Co2AgAl2 (R-3m)

The starting structure is that of Al (Fm-3m), with 2/5 of the Al replaced by Co and 1/5 of the Al replaced by Ag in one ordered arrangement.

How was it computed?
The geometry is from PBEsol (VASP, 500 eV cutoff) under symmetry constraints. Values from the machine-learned potential PET-OMat-S follow a separate relaxation.

Computing times, on virtual CPUs of a shared server
Method | k-points | One run
PBEsol (VASP) | 16×16×16 | 3.8 min on 6 CPUs
PET-OMat-S | n/a | under 1 s on 1 CPU
One run is the wall time to compute the 5-atom cell from scratch, at fixed geometry with those k-points, plus any analysis of its bands, orbitals and charges, which differs between methods.

The plasma energy is the unscreened one, from the bands' slopes on the Fermi surface, which was sampled on a fine grid of its own, and not on the k-mesh. It is not the plasmon's energy, which is shifted by transitions between bands. Among metals that have been measured, Drude fits to optical data mostly come within 10% of such values for simple and noble metals. They are up to about 40% lower for transition metals and their compounds, and lower still for strongly correlated ones. The mean over directions is a root mean square. Bulk Co2AgAl2 was computed with parallel spins. At its relaxed geometry under PBEsol, one antiparallel start ends about 115 meV per magnetic atom higher, and no other order was tried.

What does the calculation predict?
Property | Method and value
Formation energy (eV/atom) | PBEsol gives −0.028, PET-OMat-S gives −0.026
Spin moment per atom (μB) | PBEsol gives 0.48
Volume per atom (Å³) | PBEsol gives 13.30, PET-OMat-S gives 13.88
Drude plasma energy (mean over directions), in eV | PBEsol gives 4.60

It has no band gap in PBEsol, and the states at the Fermi level are mainly Co d. In Quantum ESPRESSO, PBEsol gives a spin moment per atom of 0.53 μB.

What is known of its stability?
At 0 K, PET-OMat-S finds no imaginary vibration in a supercell of 80 atoms.

Where are the atoms?
data_Co2AgAl2
_symmetry_space_group_name_H-M 'R-3m'
_symmetry_Int_Tables_number 166
_cell_length_a 2.729
_cell_length_b 2.729
_cell_length_c 30.919
_cell_angle_alpha 90
_cell_angle_beta 90
_cell_angle_gamma 120
loop_
_atom_site_label
_atom_site_fract_x
_atom_site_fract_y
_atom_site_fract_z
Al1 0 0 0.091
Co1 0 0 0.3038
Ag1 0 0 0.5